Crystal record: Sc2Au4Cu2B (I4/mmm)

This crystal was modelled from Sc2Rh4Cu2B (I4/mmm) by replacing Rh by Au.

We optimised the atoms and lattice with plane-wave r2SCAN in our DFT code, keeping the symmetry. For comparison we relaxed it with the hybrid HSE06 (our DFT code) and PBEsol (our DFT code).

Computing times, on virtual CPUs of a shared AMD EPYC server
Method | k-points | One run
r2SCAN (our DFT code) | 7×7×7 | 53 s on 1 CPU
r2SCAN (VASP) | 7×7×7 | not given
PBEsol (our DFT code) | 7×7×7 | 38 s on 1 CPU
MS1 (VASP) | 7×7×7 | not given
r2SCAN+SOC (our DFT code) | 7×7×7 | 82 s on 4 CPUs
HSE06 (our DFT code) | 7×7×7 | 60 s on 8 CPUs
One run is the wall time to compute the 9-atom cell from scratch, at fixed geometry with those k-points, plus any analysis of its bands, orbitals and charges, which differs between methods.

A machine-learned potential finds that this structure, once disturbed, distorts and gains at least 68 meV per atom. HSE06 tends to make a metal's bands too wide and its moments too large, so a GGA is often nearer to measurement. The density of states is a broadened average over interpolated bands, and can be 20% or more from the value at the Fermi level itself.

The crystal is tetragonal (I4/mmm). Its primitive cell in POSCAR format:
Sc2Au4Cu2B
1.0
-3.1888 3.1888 3.5409
3.1888 -3.1888 3.5409
3.1888 3.1888 -3.5409
B Sc Cu Au
1 2 2 4
Direct
0 0 0
0.75 0.25 0.5
0.25 0.75 0.5
0.301 0.301 0
0.699 0.699 0
0.2429 0.2429 0.4857
0.7571 0.7571 0.5143
0.2429 0.7571 0
0.7571 0.2429 0

At 0 K, PBEsol finds it unstable, with imaginary vibration at the zone centre (down to 42i cm⁻¹).

Method | Formation energy (eV/atom) | Volume per atom (Å³) | Density of states at E_F (states/eV per atom) | Highest phonon at Γ (cm⁻¹)
r2SCAN | −0.268 | 16.00 | 0.45 | n/a
HSE06 | −0.255 | 16.20 | 0.35 | 523
PBEsol | −0.273 | 15.63 | 0.46 | 507

It has no band gap in r2SCAN. It has none in HSE06 either. The machine-learned potential SevenNet-0 has no result, as it relaxes the crystal to another structure.